Relaxed structures: CdZn7Se2Te6

One point defect at a time was put into CdZn7Se2Te6: Se vacancy (site 2 of 2); Te vacancy (site 3 of 4); Cu interstitial. The perfect cell has 32 atoms. Its lattice was held, and the atoms relaxed.

CdZn7Se2Te6 (Pmm2), relaxed in r2SCAN:
{"group": "Pmm2", "cell": {"a": 4.286, "b": 8.585, "c": 12.094}, "sites": [["Cd", "1d", 0.5, 0.5, 0.2448], ["Se", "1a", 0, 0, 0.8711], ["Se", "1b", 0, 0.5, 0.874], ["Te", "1a", 0, 0, 0.3747], ["Te", "1b", 0, 0.5, 0.3914], ["Te", "2h", 0.5, 0.2397, 0.1077], ["Te", "2h", 0.5, 0.248, 0.6371], ["Zn", "1c", 0.5, 0, 0.2446], ["Zn", "1c", 0.5, 0, 0.764], ["Zn", "1d", 0.5, 0.5, 0.7634], ["Zn", "2g", 0, 0.2442, 0.5098], ["Zn", "2g", 0, 0.2473, 0.9813]]}

CdZn7Se2Te6 (Pmm2), relaxed in PBEsol:
{"group": "Pmm2", "cell": {"a": 4.254, "b": 8.519, "c": 11.995}, "sites": [["Cd", "1d", 0.5, 0.5, 0.2447], ["Se", "1a", 0, 0, 0.8713], ["Se", "1b", 0, 0.5, 0.874], ["Te", "1a", 0, 0, 0.3747], ["Te", "1b", 0, 0.5, 0.391], ["Te", "2h", 0.5, 0.2397, 0.1081], ["Te", "2h", 0.5, 0.2481, 0.6369], ["Zn", "1c", 0.5, 0, 0.2449], ["Zn", "1c", 0.5, 0, 0.764], ["Zn", "1d", 0.5, 0.5, 0.7633], ["Zn", "2g", 0, 0.244, 0.5096], ["Zn", "2g", 0, 0.2476, 0.9815]]}

A neutral Se vacancy (site 2 of 2) in CdZn7Se2Te6 (Pmm2), 32-atom cell, relaxed in r2SCAN:
31
Lattice="8.5717 0 0 0 -8.5845 0 -4.2858 0 -12.0935" pbc="T T T"
Zn 2.273 -2.093 -11.998
Zn 2.15 -6.493 -11.809
Zn -1.73 -2.564 -11.385
Se 2.039 -4.256 -10.658
Se -2.11 -0.141 -10.456
Se 2.135 -0.014 -10.532
Zn -0.413 -3.892 -9.754
Zn 4.259 -8.578 -9.284
Zn 0.017 -8.473 -9.13
Zn 3.634 -4.272 -8.888
Te -0.07 -6.183 -7.898
Te 4.275 -6.471 -7.684
Te 0.037 -2.08 -7.712
Te 4.301 -2.094 -7.672
Zn 2.016 -6.429 -6.252
Zn -2.047 -6.451 -6.19
Zn -2.066 -2.12 -6.156
Zn 2.133 -2.036 -6.129
Te 2.136 -4.267 -4.747
Te 6.449 -4.294 -4.692
Te 6.507 -8.583 -4.558
Te 2.14 -8.508 -4.546
Zn 4.346 -8.555 -3.034
Cd 4.261 -4.202 -2.963
Cd 0.031 -4.214 -2.918
Zn 0.052 -0.117 -2.892
Te -0.027 -6.546 -1.321
Te 4.33 -6.499 -1.339
Te 4.35 -1.984 -1.318
Te 0.296 -2.119 -1.124
Zn 2.164 -7.166 -0.136

A neutral Se vacancy (site 2 of 2) in CdZn7Se2Te6 (Pmm2), 32-atom cell, relaxed in PBEsol:
31
Lattice="8.5077 0 0 0 -8.5191 0 -4.2539 0 -11.9946" pbc="T T T"
Zn 2.256 -2.082 -11.904
Zn 2.134 -6.443 -11.714
Zn -1.733 -2.557 -11.292
Se 2.009 -4.225 -10.57
Se -2.096 -0.155 -10.372
Se 2.114 -0.019 -10.448
Zn -0.417 -3.885 -9.669
Zn 4.226 -8.51 -9.208
Zn 0.014 -8.404 -9.056
Zn 3.614 -4.242 -8.815
Te -0.071 -6.117 -7.844
Te 0.038 -2.075 -7.66
Te 4.25 -6.427 -7.608
Te 4.273 -2.073 -7.603
Zn 1.999 -6.374 -6.205
Zn -2.025 -6.403 -6.132
Zn -2.045 -2.107 -6.106
Zn 2.117 -2.018 -6.081
Te 2.12 -4.231 -4.706
Te 6.403 -4.259 -4.642
Te 2.121 -8.436 -4.513
Te 6.467 -0.003 -4.52
Zn 4.312 -8.487 -3.017
Cd 0.037 -4.173 -2.889
Cd 4.228 -4.161 -2.934
Zn 0.057 -0.119 -2.865
Te -0.034 -6.492 -1.322
Te 4.304 -6.445 -1.339
Te 4.302 -1.962 -1.3
Te 0.312 -2.101 -1.101
Zn 2.148 -7.108 -0.14

A neutral Te vacancy (site 3 of 4) in CdZn7Se2Te6 (Pmm2), 32-atom cell, relaxed in r2SCAN:
31
Lattice="8.5717 0 0 0 -8.5845 0 -4.2858 0 -12.0935" pbc="T T T"
Zn -2.114 -6.58 -11.961
Zn 2.114 -6.58 -11.961
Zn -2.138 -2.271 -11.93
Zn 2.138 -2.271 -11.93
Se -2.121 -4.387 -10.616
Se 2.121 -4.387 -10.616
Se -2.089 -0.129 -10.628
Se 2.089 -0.129 -10.628
Zn 4.286 -4.347 -9.263
Zn 4.286 -0.097 -9.325
Zn 0 -4.333 -9.238
Zn 0 -0.063 -9.21
Te 4.286 -6.526 -7.768
Te 0 -6.467 -7.687
Te 0 -2.2 -7.671
Te 4.286 -2.19 -7.744
Zn -2.162 -6.374 -6.133
Zn 2.162 -6.374 -6.133
Zn -2.163 -2.259 -6.137
Zn 2.163 -2.259 -6.137
Te 2.101 -0.021 -4.603
Te 6.47 -0.021 -4.603
Te 2.415 -4.29 -4.538
Te 6.156 -4.29 -4.538
Zn 4.286 -8.046 -3.334
Cd 0 -4.37 -3.23
Zn 0 -0.003 -2.941
Cd 4.286 -3.245 -1.73
Te 4.286 -6.348 -1.393
Te 0 -2.163 -1.404
Te 0 -6.52 -1.347

A neutral Te vacancy (site 3 of 4) in CdZn7Se2Te6 (Pmm2), 32-atom cell, relaxed in PBEsol:
31
Lattice="8.5077 0 0 0 -8.5191 0 -4.2539 0 -11.9946" pbc="T T T"
Zn -2.093 -6.529 -11.865
Zn 2.093 -6.529 -11.865
Zn -2.091 -2.262 -11.862
Zn 2.091 -2.262 -11.862
Se -2.102 -4.357 -10.532
Se 2.102 -4.357 -10.532
Se -2.067 -0.132 -10.547
Se 2.067 -0.132 -10.547
Zn 4.254 -0.1 -9.261
Zn 0 -4.301 -9.161
Zn 4.254 -4.309 -9.195
Zn 0 -0.057 -9.124
Te 4.254 -6.476 -7.705
Te 4.254 -2.173 -7.676
Te 0 -6.41 -7.601
Te 0 -2.187 -7.595
Zn 2.158 -6.324 -6.067
Zn 6.35 -6.324 -6.067
Zn -2.15 -2.245 -6.077
Zn 2.15 -2.245 -6.077
Te 2.08 -0.025 -4.567
Te 6.427 -0.025 -4.567
Te 2.427 -4.252 -4.464
Te 6.081 -4.252 -4.464
Zn 4.254 -8.002 -3.296
Cd 0 -4.331 -3.206
Zn 0 -0.003 -2.914
Cd 4.254 -3.225 -1.774
Te 4.254 -6.27 -1.399
Te 0 -2.15 -1.398
Te 0 -6.461 -1.34

A neutral Cu interstitial in CdZn7Se2Te6 (Pmm2), 32-atom cell, relaxed in r2SCAN:
33
Lattice="8.5717 0 0 0 -8.5845 0 -4.2858 0 -12.0935" pbc="T T T"
Zn -2.116 -6.493 -11.775
Zn 2.116 -6.493 -11.775
Zn -2.119 -2.143 -11.756
Zn 2.119 -2.143 -11.756
Se -2.133 -4.324 -10.509
Se 2.133 -4.324 -10.509
Se -2.114 -0.018 -10.445
Se 2.114 -0.018 -10.445
Zn 4.286 -8.466 -9.236
Zn 0 -4.338 -9.195
Zn 4.286 -4.314 -9.225
Zn 0 -0.027 -9.155
Te 0 -2.183 -7.65
Te 4.286 -2.102 -7.722
Te 0 -6.484 -7.639
Te 4.286 -6.415 -7.598
Zn -2.122 -6.564 -6.102
Zn 2.122 -6.564 -6.102
Zn -2.118 -2.104 -6.114
Zn 2.118 -2.104 -6.114
Cu 4.286 -3.504 -5.54
Te 2.031 -4.358 -4.636
Te 6.541 -4.358 -4.636
Te 2.143 -0.046 -4.453
Te 6.429 -0.046 -4.453
Cd 4.286 -4.339 -2.864
Zn 4.286 -0.052 -2.89
Zn 0 -0.014 -2.897
Cd 0 -4.282 -2.644
Te 0 -6.603 -1.174
Te 4.286 -6.578 -1.25
Te 4.286 -2.091 -1.23
Te 0 -1.996 -1.154

A neutral Cu interstitial in CdZn7Se2Te6 (Pmm2), 32-atom cell, relaxed in PBEsol:
33
Lattice="8.5077 0 0 0 -8.5191 0 -4.2539 0 -11.9946" pbc="T T T"
Zn -2.098 -6.44 -11.686
Zn 2.098 -6.44 -11.686
Zn -2.098 -2.125 -11.656
Zn 2.098 -2.125 -11.656
Se -2.117 -4.29 -10.424
Se 2.117 -4.29 -10.424
Se -2.101 -0.011 -10.356
Se 2.101 -0.011 -10.356
Zn 4.254 -4.264 -9.151
Zn 4.254 -8.368 -9.145
Zn 0 -4.303 -9.121
Zn 0 -0.027 -9.072
Te 4.254 -2.073 -7.658
Te 0 -6.431 -7.575
Te 0 -2.17 -7.585
Te 4.254 -6.332 -7.511
Zn -2.111 -2.108 -6.062
Zn 2.111 -2.108 -6.062
Zn -2.099 -6.521 -6.04
Zn 2.099 -6.521 -6.04
Cu 4.254 -3.585 -5.557
Te 1.991 -4.329 -4.589
Te 6.516 -4.329 -4.589
Te 2.134 -0.059 -4.42
Te 6.374 -0.059 -4.42
Cd 4.254 -4.299 -2.869
Zn 4.254 -0.051 -2.863
Zn 0 -0.009 -2.896
Cd 0 -4.227 -2.586
Te 4.254 -6.517 -1.252
Te 0 -6.553 -1.175
Te 4.254 -2.08 -1.226
Te 0 -1.95 -1.134
